Relaxed structures: MoFeNi2

In MoFeNi2, every Fe atom was replaced by Mn or Ru. Each began in the structure of MoFeNi2, and the atoms and the lattice relaxed within its symmetry.

MoRuNi2 (Pmmm), held on the lattice of MoFeNi2, relaxed in PBEsol (VASP):
{"group": "Pmmm", "cell": {"a": 2.544, "b": 3.673, "c": 5.015}, "sites": [["Mo", "1c", 0, 0, 0.5], ["Ni", "2t", 0.5, 0.5, 0.2464], ["Ru", "1a", 0, 0, 0]]}
